Relaxed structures: UCaO4

One point defect at a time was put into UCaO4: Ca vacancy; U vacancy; F interstitial. The perfect cell has 24 atoms. In each cell the atoms and the lattice relaxed.

UCaO4 (R-3m), relaxed in PBEsol (our DFT code):
{"group": "R-3m", "cell": {"a": 3.847, "c": 17.561}, "sites": [["Ca", "3b", 0, 0, 0.5], ["O", "6c", 0, 0, 0.1121], ["O", "6c", 0, 0, 0.3629], ["U", "3a", 0, 0, 0]]}

UCaO4 (R-3m), relaxed in r2SCAN (VASP):
{"group": "R-3m", "cell": {"a": 3.869, "c": 17.698}, "sites": [["Ca", "3b", 0, 0, 0.5], ["O", "6c", 0, 0, 0.1114], ["O", "6c", 0, 0, 0.3627], ["U", "3a", 0, 0, 0]]}

A neutral Ca vacancy in UCaO4 (R-3m), 24-atom cell, spin-polarized, relaxed in PBEsol (our DFT code):
{"group": "R-3m", "cell": {"a": 7.815, "c": 17.374}, "sites": [["Ca", "9e", 0, 0.5, 0], ["O", "6c", 0, 0, 0.1535], ["O", "6c", 0, 0, 0.3865], ["O", "18h", 0.0071, 0.5035, 0.1412], ["O", "18h", 0.0153, 0.5077, 0.3913], ["U", "3b", 0, 0, 0.5], ["U", "9d", 0, 0.5, 0.5]]}

A neutral Ca vacancy in UCaO4 (R-3m), 24-atom cell, spin-polarized, relaxed in r2SCAN (VASP):
{"group": "R-3m", "cell": {"a": 7.865, "c": 17.503}, "sites": [["Ca", "9e", 0, 0.5, 0], ["O", "6c", 0, 0, 0.1534], ["O", "6c", 0, 0, 0.3873], ["O", "18h", 0.0075, 0.5037, 0.1414], ["O", "18h", 0.0156, 0.5078, 0.392], ["U", "3b", 0, 0, 0.5], ["U", "9d", 0, 0.5, 0.5]]}

A neutral U vacancy in UCaO4 (R-3m), 24-atom cell, spin-polarized, relaxed in PBEsol (our DFT code):
{"group": "R-3m", "cell": {"a": 7.672, "c": 17.727}, "sites": [["Ca", "3b", 0, 0, 0.5], ["Ca", "9d", 0, 0.5, 0.5], ["O", "6c", 0, 0, 0.1266], ["O", "6c", 0, 0, 0.3665], ["O", "18h", 0.0013, 0.5007, 0.1119], ["O", "18h", 0.0145, 0.5073, 0.3634], ["U", "9e", 0, 0.5, 0]]}

A neutral U vacancy in UCaO4 (R-3m), 24-atom cell, spin-polarized, relaxed in r2SCAN (VASP):
{"group": "R-3m", "cell": {"a": 7.801, "c": 17.796}, "sites": [["Ca", "3b", 0, 0, 0.5], ["Ca", "9d", 0, 0.5, 0.5], ["O", "6c", 0, 0, 0.1286], ["O", "6c", 0, 0, 0.3621], ["O", "18h", 0.0046, 0.5023, 0.1103], ["O", "18h", 0.0138, 0.5069, 0.3634], ["U", "9e", 0, 0.5, 0]]}

A neutral F interstitial in UCaO4 (R-3m), 24-atom cell, spin-polarized, relaxed in PBEsol (our DFT code):
{"group": "R3m", "cell": {"a": 7.712, "c": 17.871}, "sites": [["Ca", "3a", 0, 0, 0.4972], ["Ca", "9b", 0.1728, 0.3456, 0.8351], ["F", "3a", 0, 0, 0.2321], ["O", "3a", 0, 0, 0.1039], ["O", "3a", 0, 0, 0.369], ["O", "3a", 0, 0, 0.6464], ["O", "3a", 0, 0, 0.8862], ["O", "9b", 0.002, 0.501, 0.6371], ["O", "9b", 0.1673, 0.3346, 0.6953], ["O", "9b", 0.1678, 0.3356, 0.4438], ["O", "9b", 0.1821, 0.3642, 0.2241], ["U", "3a", 0, 0, 0.9959], ["U", "9b", 0.0005, 0.5002, 0.0002]]}
